Relaxed structures: NaTlO2

One point defect at a time was put into NaTlO2: O vacancy; Na-on-Tl antisite. The perfect cell has 28 atoms. Its lattice was held, and the atoms relaxed.

A neutral O vacancy in NaTlO2 (R-3m), 28-atom cell, relaxed in PBEsol (Quantum ESPRESSO):
{"group": "R3", "cell": {"a": 8.909, "c": 16.496}, "sites": [["Na", "3a", 0, 0, 0.4999], ["Na", "9b", 0.0445, 0.8076, 0.1662], ["Na", "9b", 0.1301, 0.4142, 0.5029], ["O", "3a", 0, 0, 0.2584], ["O", "9b", 0.043, 0.8075, 0.9244], ["O", "9b", 0.0505, 0.8104, 0.4089], ["O", "9b", 0.1408, 0.4233, 0.2565], ["O", "9b", 0.1408, 0.4272, 0.7419], ["Tl", "3a", 0, 0, 0.9999], ["Tl", "9b", 0.0473, 0.8121, 0.6661], ["Tl", "9b", 0.1448, 0.4285, 0.9998]]}

A neutral Na-on-Tl antisite in NaTlO2 (R-3m), 28-atom cell, relaxed in PBEsol (Quantum ESPRESSO):
{"group": "R-3", "cell": {"a": 8.909, "c": 16.496}, "sites": [["Na", "3a", 0, 0, 0], ["Na", "3b", 0, 0, 0.5], ["Na", "18f", 0.0486, 0.814, 0.165], ["O", "6c", 0, 0, 0.2614], ["O", "18f", 0.0491, 0.8122, 0.4083], ["O", "18f", 0.0514, 0.7974, 0.9233], ["Tl", "18f", 0.05, 0.8072, 0.6663]]}
